Relaxed structures from a DFT study of Ag on Al's site in Al2O3 (R-3c)

They can include metastable forms and reference structures, such as a clean host or a free molecule. Learned potentials proposed many of the starting structures, and made any amorphous part.

A periodic cell (1 Ag, 31 Al and 48 O atoms, charge -2), relaxed in DD-RSH-CAM:
80
Lattice="-4.7595 -8.2436 0 -9.5189 0 0 -4.7595 -2.7479 -8.6638" pbc="T T T"
Al -14.278 -8.243 -8.405
Al -9.517 -8.203 -8.41
Al -11.864 -4.141 -8.41
Al -7.173 -4.14 -8.41
O -13.451 -9.58 -7.565
O -8.388 -9.295 -7.616
O -11.165 -8.364 -7.562
O -15.849 -8.289 -7.566
O -13.534 -6.859 -7.566
O -8.773 -6.711 -7.574
O -10.947 -5.531 -7.574
O -6.208 -5.488 -7.563
O -13.373 -4.574 -7.613
O -8.833 -4.24 -7.573
O -11.18 -2.63 -7.563
O -6.792 -2.615 -7.615
Ag -4.758 -2.746 -7.225
Al -11.915 -6.887 -6.729
Al -7.115 -6.875 -6.729
Al -9.524 -2.724 -6.729
Al -16.705 -9.632 -6.229
Al -11.86 -9.65 -6.228
Al -9.518 -5.495 -6.248
Al -14.267 -5.447 -6.228
O -15.012 -9.728 -5.385
O -12.627 -8.14 -5.386
O -7.856 -8.108 -5.379
O -15.194 -6.865 -5.385
O -10.438 -6.865 -5.397
O -12.61 -5.632 -5.378
O -7.87 -5.609 -5.397
O -10.246 -4.014 -5.399
O -8.087 -2.748 -5.377
O -10.331 -9.655 -5.267
O -5.509 -4.122 -5.267
O -12.711 -2.71 -5.266
Al -14.278 -8.244 -4.568
Al -9.524 -8.241 -4.552
Al -11.893 -4.119 -4.552
Al -7.137 -4.128 -4.551
Al -4.758 -2.748 -4.241
Al -11.901 -6.869 -4.078
Al -7.137 -6.872 -4.078
Al -9.517 -2.744 -4.078
O -11.003 -8.213 -3.182
O -6.211 -8.245 -3.227
O -13.552 -6.986 -3.226
O -8.801 -6.971 -3.246
O -11.155 -5.375 -3.248
O -6.424 -5.42 -3.182
O -8.598 -4.137 -3.248
O -3.817 -4.114 -3.234
O -11.13 -2.852 -3.182
O -6.41 -2.881 -3.232
O -8.793 -1.253 -3.226
O -4.049 -1.246 -3.233
Al -9.518 -5.495 -2.397
Al -4.736 -5.481 -2.406
Al -7.138 -1.402 -2.406
Al -2.405 -1.361 -2.406
Al -14.278 -8.244 -1.891
Al -9.542 -8.248 -1.933
Al -11.891 -4.099 -1.933
Al -7.122 -4.139 -1.932
O -7.905 -8.358 -1.135
O -10.254 -6.749 -1.086
O -12.802 -5.464 -1.137
O -8.066 -5.505 -1.085
O -10.235 -4.235 -1.085
O -5.475 -4.238 -1.065
O -7.851 -2.668 -1.137
O -3.112 -2.626 -1.066
O -5.69 -1.381 -1.065
O -12.635 -8.359 -1.036
O -5.484 -6.766 -1.038
O -10.438 -1.366 -1.037
Al -7.198 -6.886 -0.223
Al -11.883 -6.81 -0.223
Al -9.474 -2.791 -0.222
Al -4.759 -2.747 -0.22

A periodic cell (1 Ag, 31 Al and 48 O atoms, charge -4), relaxed in DD-RSH-CAM:
80
Lattice="-4.7595 -8.2436 0 -9.5189 0 0 -4.7595 -2.7479 -8.6638" pbc="T T T"
Al -14.282 -8.236 -8.446
Al -9.518 -8.181 -8.435
Al -11.838 -4.14 -8.405
Al -7.107 -4.107 -8.387
O -13.518 -9.525 -7.577
O -8.36 -9.256 -7.624
O -11.166 -8.36 -7.561
O -15.839 -8.272 -7.597
O -13.53 -6.871 -7.602
O -8.765 -6.711 -7.582
O -10.94 -5.543 -7.582
O -6.199 -5.507 -7.569
O -13.334 -4.615 -7.614
O -8.852 -4.266 -7.59
O -11.165 -2.629 -7.563
O -7.057 -2.638 -7.416
Ag -4.857 -2.735 -7.152
Al -11.927 -6.882 -6.745
Al -7.111 -6.886 -6.738
Al -9.484 -2.715 -6.74
Al -9.52 -5.496 -6.275
Al -16.691 -9.635 -6.238
Al -11.899 -9.633 -6.15
Al -14.272 -5.448 -6.238
O -15.023 -9.733 -5.4
O -12.623 -8.123 -5.406
O -7.883 -8.104 -5.418
O -15.203 -6.86 -5.411
O -10.428 -6.867 -5.409
O -12.589 -5.61 -5.426
O -7.88 -5.605 -5.412
O -10.25 -4.028 -5.424
O -5.506 -4.117 -5.266
O -8.119 -2.772 -5.331
O -12.737 -2.708 -5.291
O -10.339 -9.655 -5.243
Al -11.888 -4.113 -4.576
Al -9.52 -8.236 -4.55
Al -7.144 -4.133 -4.543
Al -14.281 -8.242 -4.404
Al -4.761 -2.748 -4.212
Al -11.897 -6.862 -4.106
Al -7.132 -6.876 -4.105
Al -9.517 -2.743 -4.089
O -13.51 -6.906 -3.359
O -6.29 -8.246 -3.326
O -8.798 -6.975 -3.26
O -11.136 -5.38 -3.276
O -3.817 -4.113 -3.252
O -8.744 -1.309 -3.339
O -10.986 -8.209 -3.197
O -6.435 -5.391 -3.227
O -8.602 -4.152 -3.247
O -11.155 -2.893 -3.248
O -6.405 -2.87 -3.23
O -4.034 -1.252 -3.233
Al -4.709 -5.539 -2.474
Al -9.507 -5.504 -2.412
Al -7.209 -1.368 -2.433
Al -2.335 -1.348 -2.445
Al -11.887 -4.087 -1.953
Al -9.527 -8.268 -1.935
Al -7.089 -4.142 -1.933
O -5.494 -6.567 -1.155
O -12.765 -5.458 -1.159
O -10.427 -1.609 -1.22
O -12.568 -8.353 -1.053
O -7.87 -8.363 -1.125
O -10.241 -6.761 -1.108
O -8.048 -5.516 -1.092
O -10.226 -4.268 -1.109
O -5.46 -4.176 -1.067
O -7.834 -2.675 -1.148
O -3.108 -2.633 -1.078
O -5.675 -1.373 -1.062
Al -14.394 -8.254 -0.899
Al -11.858 -6.786 -0.224
Al -9.444 -2.836 -0.233
Al -4.733 -2.729 -0.237
Al -7.181 -6.905 -0.146

A periodic cell (32 Al and 48 O atoms), relaxed in DD-RSH-CAM:
80
Lattice="-4.7595 -8.2436 0 -9.5189 0 0 -4.7595 -2.7479 -8.6638" pbc="T T T"
Al -14.277 -8.245 -8.427
Al -9.518 -8.246 -8.425
Al -11.898 -4.12 -8.427
Al -7.139 -4.125 -8.426
O -13.354 -9.618 -7.587
O -8.594 -9.621 -7.586
O -15.928 -8.357 -7.586
O -11.169 -8.357 -7.583
O -13.552 -6.755 -7.588
O -8.792 -6.755 -7.587
O -10.974 -5.496 -7.586
O -6.214 -5.498 -7.586
O -13.55 -4.235 -7.585
O -8.79 -4.235 -7.585
O -11.172 -2.632 -7.584
O -6.41 -2.632 -7.588
Al -11.9 -6.869 -6.745
Al -7.14 -6.872 -6.745
Al -9.518 -2.748 -6.745
Al -4.759 -2.749 -6.742
Al -16.657 -9.621 -6.258
Al -11.896 -9.616 -6.257
Al -14.281 -5.495 -6.259
Al -9.517 -5.496 -6.261
O -15.004 -9.734 -5.42
O -10.245 -9.733 -5.418
O -12.628 -8.131 -5.421
O -7.867 -8.133 -5.421
O -15.202 -6.87 -5.42
O -10.443 -6.868 -5.419
O -12.625 -5.612 -5.421
O -7.866 -5.613 -5.419
O -10.247 -4.011 -5.42
O -5.491 -4.01 -5.42
O -12.821 -2.749 -5.417
O -8.063 -2.747 -5.42
Al -14.278 -8.244 -4.58
Al -9.517 -8.243 -4.58
Al -11.897 -4.124 -4.579
Al -7.141 -4.123 -4.578
Al -11.896 -6.873 -4.095
Al -7.137 -6.869 -4.096
Al -9.52 -2.749 -4.096
Al -4.76 -2.75 -4.094
O -10.973 -8.245 -3.253
O -6.212 -8.244 -3.253
O -13.55 -6.984 -3.253
O -8.788 -6.984 -3.254
O -11.172 -5.382 -3.255
O -6.413 -5.381 -3.252
O -8.595 -4.123 -3.255
O -3.834 -4.124 -3.254
O -11.17 -2.862 -3.251
O -6.411 -2.862 -3.251
O -8.792 -1.258 -3.254
O -4.033 -1.258 -3.254
Al -9.519 -5.497 -2.41
Al -4.759 -5.498 -2.412
Al -7.14 -1.376 -2.413
Al -2.379 -1.374 -2.413
Al -14.275 -8.245 -1.927
Al -9.52 -8.244 -1.928
Al -11.898 -4.121 -1.928
Al -7.137 -4.126 -1.927
O -12.626 -8.36 -1.086
O -7.864 -8.361 -1.091
O -10.247 -6.759 -1.088
O -5.487 -6.761 -1.089
O -12.823 -5.497 -1.09
O -8.062 -5.497 -1.086
O -10.246 -4.237 -1.087
O -5.486 -4.24 -1.085
O -7.867 -2.636 -1.092
O -3.11 -2.636 -1.088
O -10.443 -1.371 -1.087
O -5.683 -1.374 -1.086
Al -11.899 -6.868 -0.248
Al -7.139 -6.873 -0.247
Al -9.516 -2.749 -0.249
Al -4.76 -2.749 -0.247

A periodic cell (1 Ag, 31 Al and 48 O atoms, charge +1, atomic moments summing to 0.9 μB), relaxed in r2SCAN:
80
Lattice="-4.7595 -8.2436 0 -9.5189 0 0 -4.7595 -2.7479 -8.6638" pbc="T T T"
Al -9.549 -8.2 -8.456
Al -7.163 -4.155 -8.45
Al -11.852 -4.136 -8.452
Al -14.284 -8.249 -8.437
O -13.383 -9.61 -7.582
O -8.55 -9.517 -7.601
O -11.167 -8.366 -7.574
O -15.934 -8.342 -7.589
O -13.541 -6.798 -7.587
O -8.788 -6.752 -7.591
O -10.963 -5.511 -7.593
O -6.204 -5.489 -7.582
O -13.453 -4.41 -7.623
O -8.8 -4.236 -7.59
O -11.189 -2.631 -7.575
O -6.571 -2.624 -7.609
Al -11.885 -6.871 -6.74
Al -7.146 -6.855 -6.746
Al -9.525 -2.756 -6.745
Ag -4.756 -2.75 -6.735
Al -16.605 -9.571 -6.254
Al -11.953 -9.589 -6.252
Al -14.255 -5.568 -6.286
Al -9.521 -5.492 -6.264
O -14.991 -9.721 -5.412
O -12.638 -8.115 -5.408
O -7.872 -8.123 -5.417
O -15.203 -6.877 -5.417
O -10.44 -6.858 -5.414
O -12.625 -5.604 -5.412
O -7.867 -5.601 -5.425
O -5.469 -4.059 -5.386
O -10.249 -4.008 -5.42
O -8.067 -2.747 -5.416
O -10.34 -9.669 -5.292
O -12.748 -2.682 -5.32
Al -14.277 -8.237 -4.56
Al -11.874 -4.149 -4.552
Al -7.186 -4.117 -4.562
Al -9.506 -8.193 -4.548
Al -11.904 -6.871 -4.09
Al -7.131 -6.865 -4.099
Al -9.524 -2.736 -4.093
Al -4.753 -2.717 -4.011
O -8.783 -6.966 -3.254
O -6.399 -5.373 -3.272
O -8.604 -4.118 -3.258
O -10.98 -8.228 -3.231
O -6.214 -8.235 -3.248
O -13.55 -6.978 -3.244
O -11.171 -5.384 -3.25
O -3.837 -4.119 -3.246
O -11.166 -2.854 -3.244
O -6.412 -2.867 -3.248
O -8.792 -1.256 -3.247
O -4.024 -1.238 -3.231
Al -9.518 -5.491 -2.418
Al -4.754 -5.499 -2.415
Al -7.146 -1.374 -2.416
Al -2.371 -1.361 -2.409
Al -14.279 -8.241 -1.921
Al -9.518 -8.24 -1.922
Al -11.9 -4.12 -1.924
Al -7.139 -4.12 -1.933
O -12.633 -8.359 -1.067
O -7.873 -8.354 -1.097
O -10.24 -6.757 -1.089
O -5.492 -6.758 -1.072
O -12.821 -5.495 -1.092
O -8.061 -5.491 -1.099
O -10.25 -4.24 -1.092
O -5.489 -4.23 -1.095
O -7.861 -2.645 -1.114
O -3.111 -2.639 -1.089
O -10.438 -1.367 -1.069
O -5.678 -1.375 -1.089
Al -11.878 -6.869 -0.276
Al -7.162 -6.858 -0.269
Al -9.511 -2.768 -0.282
Al -4.758 -2.747 -0.245

A periodic cell (1 Ag, 31 Al and 48 O atoms, charge -1, atomic moments summing to 0.9 μB), relaxed in r2SCAN:
80
Lattice="-4.7595 -8.2436 0 -9.5189 0 0 -4.7595 -2.7479 -8.6638" pbc="T T T"
Al -14.264 -8.25 -8.411
Al -9.511 -8.197 -8.427
Al -7.167 -4.153 -8.435
Al -11.873 -4.137 -8.426
O -13.392 -9.609 -7.566
O -8.417 -9.33 -7.627
O -11.158 -8.364 -7.566
O -15.849 -8.306 -7.559
O -13.537 -6.828 -7.565
O -8.774 -6.714 -7.58
O -10.96 -5.517 -7.577
O -6.216 -5.488 -7.564
O -13.438 -4.492 -7.621
O -8.814 -4.228 -7.58
O -11.18 -2.635 -7.571
O -6.643 -2.632 -7.631
Ag -4.753 -2.744 -6.918
Al -11.904 -6.879 -6.729
Al -7.127 -6.869 -6.728
Al -9.528 -2.742 -6.73
Al -16.657 -9.589 -6.263
Al -9.519 -5.498 -6.252
Al -11.906 -9.625 -6.238
Al -14.28 -5.491 -6.228
O -15.005 -9.728 -5.398
O -12.636 -8.133 -5.394
O -7.865 -8.119 -5.386
O -15.204 -6.88 -5.389
O -10.439 -6.869 -5.404
O -12.616 -5.62 -5.393
O -7.879 -5.613 -5.397
O -10.249 -4.015 -5.408
O -8.075 -2.758 -5.395
O -10.353 -9.671 -5.275
O -12.742 -2.709 -5.334
O -5.507 -4.159 -5.23
Al -14.281 -8.244 -4.56
Al -11.892 -4.129 -4.559
Al -9.523 -8.237 -4.55
Al -7.155 -4.139 -4.541
Al -11.903 -6.872 -4.082
Al -7.139 -6.874 -4.077
Al -4.783 -2.761 -4.147
Al -9.519 -2.746 -4.085
O -11.159 -5.381 -3.253
O -10.998 -8.22 -3.197
O -6.215 -8.248 -3.23
O -13.553 -6.983 -3.234
O -8.8 -6.978 -3.243
O -6.436 -5.423 -3.176
O -8.606 -4.132 -3.246
O -3.822 -4.108 -3.237
O -11.151 -2.852 -3.221
O -6.418 -2.875 -3.22
O -8.793 -1.261 -3.233
O -4.044 -1.265 -3.239
Al -9.522 -5.498 -2.399
Al -4.746 -5.487 -2.408
Al -7.143 -1.39 -2.401
Al -2.395 -1.367 -2.408
Al -14.279 -8.245 -1.899
Al -9.535 -8.247 -1.927
Al -11.893 -4.105 -1.937
Al -7.13 -4.134 -1.922
O -7.891 -8.354 -1.117
O -10.246 -6.754 -1.079
O -12.803 -5.467 -1.135
O -8.066 -5.499 -1.075
O -10.244 -4.235 -1.088
O -5.482 -4.231 -1.069
O -7.86 -2.661 -1.117
O -3.113 -2.633 -1.078
O -10.438 -1.376 -1.052
O -5.684 -1.377 -1.071
O -12.636 -8.355 -1.044
O -5.479 -6.764 -1.046
Al -7.163 -6.874 -0.245
Al -11.889 -6.821 -0.243
Al -9.496 -2.785 -0.236
Al -4.761 -2.743 -0.228
